Relaxed structures: Cd5HgS3Se3

In Cd5HgS3Se3, every Hg atom was replaced by Be, Mg, Zn or Pb. Each began in the structure of Cd5HgS3Se3, and the atoms and the lattice relaxed within its symmetry.

Cd5HgS3Se3 (P3m1), relaxed in r2SCAN+D3(BJ) (VASP):
{"group": "P3m1", "cell": {"a": 4.237, "c": 20.735}, "sites": [["Cd", "1a", 0, 0, 0.1628], ["Cd", "1a", 0, 0, 0.8304], ["Cd", "1c", "2/3", "1/3", 0.0037], ["Cd", "1c", "2/3", "1/3", 0.336], ["Cd", "1c", "2/3", "1/3", 0.6712], ["Hg", "1a", 0, 0, 0.4972], ["S", "1c", "2/3", "1/3", 0.1261], ["S", "1c", "2/3", "1/3", 0.4585], ["S", "1c", "2/3", "1/3", 0.7936], ["Se", "1a", 0, 0, 0.2906], ["Se", "1a", 0, 0, 0.6258], ["Se", "1a", 0, 0, 0.9582]]}

Cd5HgS3Se3 (P3m1), relaxed in rev-vdW-DF2 (CP2K):
{"group": "P3m1", "cell": {"a": 4.288, "c": 21.05}, "sites": [["Cd", "1a", 0, 0, 0.1629], ["Cd", "1a", 0, 0, 0.8306], ["Cd", "1c", "2/3", "1/3", 0.004], ["Cd", "1c", "2/3", "1/3", 0.336], ["Cd", "1c", "2/3", "1/3", 0.6714], ["Hg", "1a", 0, 0, 0.4972], ["S", "1c", "2/3", "1/3", 0.126], ["S", "1c", "2/3", "1/3", 0.458], ["S", "1c", "2/3", "1/3", 0.7936], ["Se", "1a", 0, 0, 0.2904], ["Se", "1a", 0, 0, 0.6259], ["Se", "1a", 0, 0, 0.9581]]}

Cd5BeS3Se3 (P3m1), unstable to distortion according to a learned potential, relaxed in r2SCAN (VASP):
{"group": "P3m1", "cell": {"a": 4.122, "c": 20.634}, "sites": [["Be", "1a", 0, 0, 0.5009], ["Cd", "1a", 0, 0, 0.171], ["Cd", "1a", 0, 0, 0.8251], ["Cd", "1c", "2/3", "1/3", 0.0051], ["Cd", "1c", "2/3", "1/3", 0.3513], ["Cd", "1c", "2/3", "1/3", 0.6591], ["S", "1c", "2/3", "1/3", 0.1273], ["S", "1c", "2/3", "1/3", 0.4741], ["S", "1c", "2/3", "1/3", 0.7813], ["Se", "1a", 0, 0, 0.2986], ["Se", "1a", 0, 0, 0.6075], ["Se", "1a", 0, 0, 0.9527]]}

Cd5BeS3Se3 (P3m1), unstable to distortion according to a learned potential, relaxed in PBEsol (VASP):
{"group": "P3m1", "cell": {"a": 4.088, "c": 20.465}, "sites": [["Be", "1a", 0, 0, 0.4998], ["Cd", "1a", 0, 0, 0.171], ["Cd", "1a", 0, 0, 0.8249], ["Cd", "1c", "2/3", "1/3", 0.0053], ["Cd", "1c", "2/3", "1/3", 0.3517], ["Cd", "1c", "2/3", "1/3", 0.6593], ["S", "1c", "2/3", "1/3", 0.1275], ["S", "1c", "2/3", "1/3", 0.4744], ["S", "1c", "2/3", "1/3", 0.7814], ["Se", "1a", 0, 0, 0.2987], ["Se", "1a", 0, 0, 0.6074], ["Se", "1a", 0, 0, 0.9527]]}

Cd5BeS3Se3 (P3m1), unstable to distortion according to a learned potential, relaxed in r2SCAN+D3(BJ) (VASP):
{"group": "P3m1", "cell": {"a": 4.094, "c": 20.574}, "sites": [["Be", "1a", 0, 0, 0.5006], ["Cd", "1a", 0, 0, 0.1713], ["Cd", "1a", 0, 0, 0.8252], ["Cd", "1c", "2/3", "1/3", 0.0053], ["Cd", "1c", "2/3", "1/3", 0.3518], ["Cd", "1c", "2/3", "1/3", 0.6593], ["S", "1c", "2/3", "1/3", 0.1272], ["S", "1c", "2/3", "1/3", 0.4742], ["S", "1c", "2/3", "1/3", 0.7811], ["Se", "1a", 0, 0, 0.2985], ["Se", "1a", 0, 0, 0.6071], ["Se", "1a", 0, 0, 0.9524]]}

Cd5MgS3Se3 (P3m1), relaxed in r2SCAN (VASP):
{"group": "P3m1", "cell": {"a": 4.226, "c": 20.695}, "sites": [["Cd", "1a", 0, 0, 0.1653], ["Cd", "1a", 0, 0, 0.8283], ["Cd", "1c", "2/3", "1/3", 0.004], ["Cd", "1c", "2/3", "1/3", 0.3413], ["Cd", "1c", "2/3", "1/3", 0.667], ["Mg", "1a", 0, 0, 0.4953], ["S", "1c", "2/3", "1/3", 0.1272], ["S", "1c", "2/3", "1/3", 0.4645], ["S", "1c", "2/3", "1/3", 0.7902], ["Se", "1a", 0, 0, 0.294], ["Se", "1a", 0, 0, 0.6197], ["Se", "1a", 0, 0, 0.9571]]}

Cd5MgS3Se3 (P3m1), relaxed in PBEsol (VASP):
{"group": "P3m1", "cell": {"a": 4.198, "c": 20.529}, "sites": [["Cd", "1a", 0, 0, 0.165], ["Cd", "1a", 0, 0, 0.8283], ["Cd", "1c", "2/3", "1/3", 0.0041], ["Cd", "1c", "2/3", "1/3", 0.3411], ["Cd", "1c", "2/3", "1/3", 0.6675], ["Mg", "1a", 0, 0, 0.4948], ["S", "1c", "2/3", "1/3", 0.1273], ["S", "1c", "2/3", "1/3", 0.4641], ["S", "1c", "2/3", "1/3", 0.7907], ["Se", "1a", 0, 0, 0.2938], ["Se", "1a", 0, 0, 0.6203], ["Se", "1a", 0, 0, 0.9571]]}

Cd5MgS3Se3 (P3m1), relaxed in r2SCAN+D3(BJ) (VASP):
{"group": "P3m1", "cell": {"a": 4.203, "c": 20.595}, "sites": [["Cd", "1a", 0, 0, 0.1653], ["Cd", "1a", 0, 0, 0.8282], ["Cd", "1c", "2/3", "1/3", 0.004], ["Cd", "1c", "2/3", "1/3", 0.3416], ["Cd", "1c", "2/3", "1/3", 0.667], ["Mg", "1a", 0, 0, 0.4952], ["S", "1c", "2/3", "1/3", 0.1272], ["S", "1c", "2/3", "1/3", 0.4648], ["S", "1c", "2/3", "1/3", 0.7902], ["Se", "1a", 0, 0, 0.294], ["Se", "1a", 0, 0, 0.6196], ["Se", "1a", 0, 0, 0.9568]]}

Cd5ZnS3Se3 (P3m1), relaxed in r2SCAN (VASP):
{"group": "P3m1", "cell": {"a": 4.183, "c": 20.699}, "sites": [["Cd", "1a", 0, 0, 0.1675], ["Cd", "1a", 0, 0, 0.8273], ["Cd", "1c", "2/3", "1/3", 0.0045], ["Cd", "1c", "2/3", "1/3", 0.3449], ["Cd", "1c", "2/3", "1/3", 0.6643], ["S", "1c", "2/3", "1/3", 0.1271], ["S", "1c", "2/3", "1/3", 0.4679], ["S", "1c", "2/3", "1/3", 0.7869], ["Se", "1a", 0, 0, 0.2955], ["Se", "1a", 0, 0, 0.6156], ["Se", "1a", 0, 0, 0.9554], ["Zn", "1a", 0, 0, 0.4971]]}

Cd5ZnS3Se3 (P3m1), relaxed in PBEsol (VASP):
{"group": "P3m1", "cell": {"a": 4.149, "c": 20.543}, "sites": [["Cd", "1a", 0, 0, 0.1673], ["Cd", "1a", 0, 0, 0.8273], ["Cd", "1c", "2/3", "1/3", 0.0047], ["Cd", "1c", "2/3", "1/3", 0.3449], ["Cd", "1c", "2/3", "1/3", 0.6646], ["S", "1c", "2/3", "1/3", 0.1272], ["S", "1c", "2/3", "1/3", 0.4679], ["S", "1c", "2/3", "1/3", 0.7871], ["Se", "1a", 0, 0, 0.2954], ["Se", "1a", 0, 0, 0.6156], ["Se", "1a", 0, 0, 0.9554], ["Zn", "1a", 0, 0, 0.4966]]}

Cd5ZnS3Se3 (P3m1), relaxed in r2SCAN+D3(BJ) (VASP):
{"group": "P3m1", "cell": {"a": 4.157, "c": 20.622}, "sites": [["Cd", "1a", 0, 0, 0.1676], ["Cd", "1a", 0, 0, 0.8273], ["Cd", "1c", "2/3", "1/3", 0.0047], ["Cd", "1c", "2/3", "1/3", 0.3452], ["Cd", "1c", "2/3", "1/3", 0.6644], ["S", "1c", "2/3", "1/3", 0.1271], ["S", "1c", "2/3", "1/3", 0.468], ["S", "1c", "2/3", "1/3", 0.7868], ["Se", "1a", 0, 0, 0.2954], ["Se", "1a", 0, 0, 0.6153], ["Se", "1a", 0, 0, 0.9552], ["Zn", "1a", 0, 0, 0.4969]]}

Cd5PbS3Se3 (P3m1), unstable to distortion according to a learned potential, relaxed in PBEsol (VASP):
{"group": "P3m1", "cell": {"a": 4.252, "c": 21.456}, "sites": [["Cd", "1a", 0, 0, 0.1555], ["Cd", "1a", 0, 0, 0.8375], ["Cd", "1c", "2/3", "1/3", 0.0037], ["Cd", "1c", "2/3", "1/3", 0.3214], ["Cd", "1c", "2/3", "1/3", 0.6864], ["Pb", "1a", 0, 0, 0.4993], ["S", "1c", "2/3", "1/3", 0.1224], ["S", "1c", "2/3", "1/3", 0.4397], ["S", "1c", "2/3", "1/3", 0.8047], ["Se", "1a", 0, 0, 0.2796], ["Se", "1a", 0, 0, 0.6422], ["Se", "1a", 0, 0, 0.9616]]}

Cd5PbS3Se3 (P3m1), unstable to distortion according to a learned potential, relaxed in r2SCAN+D3(BJ) (VASP):
{"group": "P3m1", "cell": {"a": 4.265, "c": 21.555}, "sites": [["Cd", "1a", 0, 0, 0.1552], ["Cd", "1a", 0, 0, 0.8379], ["Cd", "1c", "2/3", "1/3", 0.0036], ["Cd", "1c", "2/3", "1/3", 0.3206], ["Cd", "1c", "2/3", "1/3", 0.6869], ["Pb", "1a", 0, 0, 0.4993], ["S", "1c", "2/3", "1/3", 0.1222], ["S", "1c", "2/3", "1/3", 0.4391], ["S", "1c", "2/3", "1/3", 0.8052], ["Se", "1a", 0, 0, 0.2791], ["Se", "1a", 0, 0, 0.643], ["Se", "1a", 0, 0, 0.9618]]}

Cd5PbS3Se3 (P3m1), unstable to distortion according to a learned potential, relaxed in rev-vdW-DF2 (CP2K):
{"group": "P3m1", "cell": {"a": 4.32, "c": 21.869}, "sites": [["Cd", "1a", 0, 0, 0.1551], ["Cd", "1a", 0, 0, 0.8379], ["Cd", "1c", "2/3", "1/3", 0.0037], ["Cd", "1c", "2/3", "1/3", 0.3207], ["Cd", "1c", "2/3", "1/3", 0.6873], ["Pb", "1a", 0, 0, 0.4994], ["S", "1c", "2/3", "1/3", 0.1221], ["S", "1c", "2/3", "1/3", 0.4388], ["S", "1c", "2/3", "1/3", 0.8053], ["Se", "1a", 0, 0, 0.279], ["Se", "1a", 0, 0, 0.643], ["Se", "1a", 0, 0, 0.9617]]}

Cd5PbS3Se3 (P3m1), held on the lattice of Cd5HgS3Se3, relaxed in r2SCAN (VASP):
{"group": "P3m1", "cell": {"a": 4.259, "c": 20.84}, "sites": [["Cd", "1a", 0, 0, 0.1538], ["Cd", "1a", 0, 0, 0.8361], ["Cd", "1c", "2/3", "1/3", 0.0025], ["Cd", "1c", "2/3", "1/3", 0.3197], ["Cd", "1c", "2/3", "1/3", 0.6857], ["Pb", "1a", 0, 0, 0.4994], ["S", "1c", "2/3", "1/3", 0.1236], ["S", "1c", "2/3", "1/3", 0.4404], ["S", "1c", "2/3", "1/3", 0.8064], ["Se", "1a", 0, 0, 0.2803], ["Se", "1a", 0, 0, 0.6436], ["Se", "1a", 0, 0, 0.9625]]}

Cd5PbS3Se3 (P3m1), held on the lattice of Cd5HgS3Se3, relaxed in PBEsol (VASP):
{"group": "P3m1", "cell": {"a": 4.223, "c": 20.679}, "sites": [["Cd", "1a", 0, 0, 0.1538], ["Cd", "1a", 0, 0, 0.8359], ["Cd", "1c", "2/3", "1/3", 0.0028], ["Cd", "1c", "2/3", "1/3", 0.3202], ["Cd", "1c", "2/3", "1/3", 0.6857], ["Pb", "1a", 0, 0, 0.4996], ["S", "1c", "2/3", "1/3", 0.1237], ["S", "1c", "2/3", "1/3", 0.4405], ["S", "1c", "2/3", "1/3", 0.8062], ["Se", "1a", 0, 0, 0.2802], ["Se", "1a", 0, 0, 0.6432], ["Se", "1a", 0, 0, 0.9622]]}

Cd5PbS3Se3 (P3m1), held on the lattice of Cd5HgS3Se3, relaxed in r2SCAN+D3(BJ) (VASP):
{"group": "P3m1", "cell": {"a": 4.237, "c": 20.733}, "sites": [["Cd", "1a", 0, 0, 0.1536], ["Cd", "1a", 0, 0, 0.836], ["Cd", "1c", "2/3", "1/3", 0.0026], ["Cd", "1c", "2/3", "1/3", 0.3194], ["Cd", "1c", "2/3", "1/3", 0.686], ["Pb", "1a", 0, 0, 0.4996], ["S", "1c", "2/3", "1/3", 0.1237], ["S", "1c", "2/3", "1/3", 0.4401], ["S", "1c", "2/3", "1/3", 0.8067], ["Se", "1a", 0, 0, 0.28], ["Se", "1a", 0, 0, 0.6437], ["Se", "1a", 0, 0, 0.9625]]}
